Relaxed structures: Hf2Ti2C3N

One point defect at a time was put into Hf2Ti2C3N: Ti vacancy; C interstitial. The perfect cell has 32 atoms. Its lattice was held, and the atoms relaxed.

Hf2Ti2C3N (R-3m), relaxed in PBEsol (VASP):
{"group": "R-3m", "cell": {"a": 3.148, "c": 30.499}, "sites": [["C", "3b", 0, 0, 0.5], ["C", "6c", 0, 0, 0.247], ["Hf", "6c", 0, 0, 0.3785], ["N", "3a", 0, 0, 0], ["Ti", "6c", 0, 0, 0.1277]]}

A neutral Ti vacancy in Hf2Ti2C3N (R-3m), 32-atom cell, relaxed in PBEsol (VASP):
{"group": "R3m", "cell": {"a": 6.296, "c": 30.499}, "sites": [["C", "3a", 0, 0, 0.2463], ["C", "3a", 0, 0, 0.4994], ["C", "3a", 0, 0, 0.7539], ["C", "9b", 0.0001, 0.5001, 0.2471], ["C", "9b", 0.0105, 0.5052, 0.5013], ["C", "9b", 0.1716, 0.3432, 0.0854], ["Hf", "3a", 0, 0, 0.3771], ["Hf", "3a", 0, 0, 0.6217], ["Hf", "9b", 0.0001, 0.5001, 0.6221], ["Hf", "9b", 0.1688, 0.3375, 0.7132], ["N", "3a", 0, 0, 0.0004], ["N", "9b", 0.1669, 0.3338, 0.3327], ["Ti", "3a", 0, 0, 0.8729], ["Ti", "9b", 0.0016, 0.5008, 0.1272], ["Ti", "9b", 0.0059, 0.5029, 0.8712]]}

A neutral C interstitial in Hf2Ti2C3N (R-3m), 32-atom cell, relaxed in PBEsol (VASP):
33
Lattice="6.2957 0 0 -3.1478 -5.4522 0 3.1478 1.8174 -10.1663" pbc="T T T"
N 6.285 -3.629 -10.152
N 4.719 -0.874 -10.162
N 7.866 -0.907 -10.165
N 6.264 1.802 -10.162
Hf 3.222 -1.86 -8.911
Hf 6.302 -1.803 -8.792
Hf 4.707 0.917 -8.791
Hf 7.86 0.896 -8.792
C 4.8 -2.771 -7.56
C 6.236 0.034 -7.529
C 1.667 -2.559 -7.43
C 3.049 -0.164 -7.43
C 2.794 -1.613 -6.757
Ti 3.14 -3.682 -6.261
Ti 4.759 -0.878 -6.261
Ti -0.047 -3.608 -6.235
Ti 1.218 -0.703 -6.124
C 3.018 -1.742 -5.252
C 1.524 -4.515 -5.071
C 4.661 -4.47 -5.018
C 6.202 -1.801 -5.018
Ti 1.507 -2.707 -3.874
Ti 4.692 -2.709 -3.854
Ti 3.098 0.049 -3.874
Ti 6.207 0.051 -3.808
C -0.041 -3.611 -2.638
C 3.104 -3.606 -2.629
C 1.534 -0.886 -2.629
C 4.675 -0.885 -2.629
Hf -1.608 -4.529 -1.363
Hf 1.546 -4.527 -1.356
Hf -0.03 -1.796 -1.363
Hf 3.113 -1.797 -1.374
